Relaxed structures: TiVTe4

In a sheet of TiVTe4, one Te atom in 24 (next to 1 Ti and 2 V) was replaced by Sb or Bi. All runs used one cell of 36 atoms, in which the atoms and the in-plane lattice relaxed.

A sheet of TiVTe4, spin-polarized, relaxed in PBEsol:
36
Lattice="6.2073 10.7773 0 -12.4146 0 0 0 0 16.4612" pbc="T T F"
Te -8.308 0 6.498
Te -2.101 0 6.498
Te -11.363 1.796 6.464
Te -5.156 1.796 6.464
Te -8.308 3.592 6.498
Te -2.101 3.592 6.498
Te -5.156 5.389 6.464
Te 1.051 5.389 6.464
Te -2.101 7.185 6.498
Te 4.107 7.185 6.498
Te -5.156 8.981 6.464
Te 1.051 8.981 6.464
Ti -6.207 0 8.231
Ti 0 0 8.231
V -9.311 1.796 8.231
V -3.104 1.796 8.231
Ti -6.207 3.592 8.231
Ti 0 3.592 8.231
V -3.104 5.389 8.231
V 3.104 5.389 8.231
Ti -6.207 7.185 8.231
Ti 0 7.185 8.231
V -3.104 8.981 8.231
V 3.104 8.981 8.231
Te -10.314 0 9.963
Te -4.107 0 9.963
Te -7.258 1.796 9.997
Te -1.051 1.796 9.997
Te -10.314 3.592 9.963
Te -4.107 3.592 9.963
Te -7.259 5.389 9.997
Te -1.051 5.389 9.997
Te -4.107 7.185 9.963
Te 2.101 7.185 9.963
Te -1.051 8.981 9.997
Te 5.156 8.981 9.997

Sb substituting for Te (next to 1 Ti and 2 V) in a sheet of TiVTe4, 1 in 24, spin-polarized, relaxed in PBEsol:
36
Lattice="6.1876 10.7303 0 -12.3753 0 0 0 0 16.4612" pbc="T T F"
Te 1.034 1.794 6.429
Te -5.154 8.937 6.429
Te -8.272 0 6.466
Te -2.099 0 6.478
Te -5.122 1.798 6.461
Te -8.274 3.564 6.492
Te -2.1 3.599 6.507
Te -5.143 5.364 6.471
Te 1.044 5.366 6.471
Te 4.087 7.131 6.507
Te -2.086 7.166 6.492
Te 1.066 8.932 6.461
Ti -6.169 0 8.22
Ti -0.033 0 8.182
V -9.3 1.776 8.18
V -3.084 1.796 8.243
Ti -6.17 3.577 8.246
Ti -0.006 3.564 8.238
V -9.284 5.324 8.243
V -3.096 5.406 8.243
Ti -6.194 7.166 8.238
Ti 0.018 7.154 8.246
V 3.104 8.935 8.243
V -3.112 8.954 8.18
Sb -10.268 0 10.03
Te -4.094 0 9.971
Te -7.276 1.754 9.987
Te -1.015 1.766 10.016
Te -10.285 3.515 9.975
Te -4.085 3.588 9.983
Te -7.237 5.356 10.006
Te -1.049 5.374 10.006
Te 2.102 7.143 9.983
Te -4.098 7.215 9.975
Te -7.202 8.964 10.016
Te -1.088 8.976 9.987

Bi substituting for Te (next to 1 Ti and 2 V) in a sheet of TiVTe4, 1 in 24, spin-polarized, relaxed in PBEsol:
36
Lattice="6.1937 10.7367 0 -12.3875 0 0 0 0 16.4612" pbc="T T F"
Te -11.35 1.796 6.435
Te -5.156 8.941 6.435
Te -8.287 0 6.485
Te -2.115 0 6.458
Te -5.126 1.8 6.462
Te -8.27 3.585 6.482
Te -2.107 3.597 6.506
Te -5.147 5.362 6.469
Te 1.046 5.374 6.469
Te 4.086 7.139 6.506
Te -2.077 7.151 6.482
Te 1.067 8.937 6.462
Ti -6.166 0 8.216
Ti -0.068 0 8.157
V -9.291 1.836 8.157
V -3.086 1.782 8.241
Ti -6.165 3.584 8.249
Ti -0.019 3.574 8.231
V -9.293 5.337 8.246
V -3.1 5.4 8.246
Ti -6.212 7.163 8.231
Ti 0.029 7.153 8.249
V -3.097 8.901 8.157
V 3.108 8.955 8.241
Te -4.099 0 9.977
Te -7.287 1.753 9.98
Te -1.008 1.766 10.013
Te -10.303 3.52 9.974
Te -4.087 3.582 9.985
Te -7.243 5.362 10.006
Te -1.05 5.374 10.006
Te -4.109 7.217 9.974
Te 2.107 7.155 9.985
Te -7.202 8.971 10.013
Te -1.093 8.984 9.98
Bi -10.284 0 10.133
